Relaxed structures: As

The crystal structure of As was changed from Cmce to R-3m or Pm-3m. The composition was held, and the atoms and the lattice relaxed within each structure's symmetry.

As (Cmce), relaxed in optB86b-vdW (VASP):
{"group": "Cmce", "cell": {"a": 3.751, "b": 11.029, "c": 4.437}, "sites": [["As", "8f", 0, 0.1111, 0.9407]]}

As (Cmce), relaxed in r2SCAN+rVV10 (VASP) (doubtful: it relaxed to a cell whose proportions differ from the given one's by over 8%):
{"group": "Cmce", "cell": {"a": 3.659, "b": 11.137, "c": 4.632}, "sites": [["As", "8f", 0, 0.1074, 0.9305]]}

As (Cmce), relaxed in LDA (SIESTA):
{"group": "Cmce", "cell": {"a": 3.763, "b": 10.846, "c": 4.267}, "sites": [["As", "8f", 0, 0.1132, 0.9462]]}

As (R-3m), relaxed in PBE+D3(BJ) (GPAW):
{"group": "R-3m", "cell": {"a": 3.789, "c": 10.084}, "sites": [["As", "6c", 0, 0, 0.2305]]}

As (R-3m), relaxed in optB86b-vdW (VASP):
{"group": "R-3m", "cell": {"a": 3.818, "c": 10.413}, "sites": [["As", "6c", 0, 0, 0.2289]]}

As (R-3m), relaxed in LDA (SIESTA):
{"group": "R-3m", "cell": {"a": 3.8, "c": 10.11}, "sites": [["As", "6c", 0, 0, 0.2304]]}

As (Pm-3m), unstable to distortion according to a learned potential, relaxed in PBE+D3(BJ) (GPAW):
{"group": "Pm-3m", "cell": {"a": 2.691}, "sites": [["As", "1b", 0.5, 0.5, 0.5]]}

As (Pm-3m), unstable to distortion according to a learned potential, relaxed in optB86b-vdW (VASP):
{"group": "Pm-3m", "cell": {"a": 2.727}, "sites": [["As", "1b", 0.5, 0.5, 0.5]]}

As (Pm-3m), unstable to distortion according to a learned potential, relaxed in LDA (SIESTA):
{"group": "Pm-3m", "cell": {"a": 2.705}, "sites": [["As", "1b", 0.5, 0.5, 0.5]]}
